AgInSeTe (R3m)

This crystal was derived from LiInSeTe (R3m) by replacing Li by Ag.

The geometry is from r2SCAN (VASP, 520 eV cutoff) under symmetry constraints. Values from PBEsol (Quantum ESPRESSO), the machine-learned potential PET-OMat-S and SG4 (VASP) follow a separate relaxation.

Computing times, on virtual CPUs of a shared Intel Xeon server
Method | k-points | One run
r2SCAN (VASP) | 10×10×10 | not given
r2SCAN (GPAW) | 10×10×10 | 6.9 min on 8 CPUs
PBEsol (Quantum ESPRESSO) | 10×10×10 | not given
SG4 (VASP) | 10×10×10 | not given
r2SCAN+D3(BJ) (VASP) | 10×10×10 | not given
HSE06 (VASP) | 10×10×10 | not given
PET-OMat-S | n/a | under 1 s on 1 CPU
One run is the wall time to compute the 4-atom cell from scratch, at fixed geometry with those k-points, plus any analysis of its bands, orbitals and charges, which differs between methods. HSE06 (VASP) takes its exact exchange from every second k-point along each axis.

SG4 is a GGA for solids, built on the semiclassical atom's expansion to fourth order. The density of states is a broadened average over interpolated bands, and can be 20% or more from the value at the Fermi level itself.

data_AgInSeTe
_symmetry_space_group_name_H-M 'R3m'
_symmetry_Int_Tables_number 160
_cell_length_a 4.468
_cell_length_b 4.468
_cell_length_c 21.578
_cell_angle_alpha 90
_cell_angle_beta 90
_cell_angle_gamma 120
loop_
_atom_site_label
_atom_site_fract_x
_atom_site_fract_y
_atom_site_fract_z
Ag1 0 0 0.0021
Se1 0 0 0.6494
In1 0 0 0.5329
Te1 0 0 0.1398

Property | r2SCAN | PBEsol | PET-OMat-S | SG4
Formation energy (eV/atom) | −0.392 | −0.238 | −0.310 | −0.209
Volume per atom (Å³) | 31.08 | 29.96 | 32.04 | 29.89
Bulk modulus (GPa) | n/a | n/a | 34 | n/a
Density of states at E_F (states/eV per atom) | 0.05 | 0.06 | n/a | 0.06
Highest phonon at Γ (cm⁻¹) | n/a | 228 | 214 | n/a

It has no band gap in r2SCAN, and the states at the Fermi level are mainly Se p and Ag d.

At 0 K, PBEsol finds no imaginary vibration at the zone centre.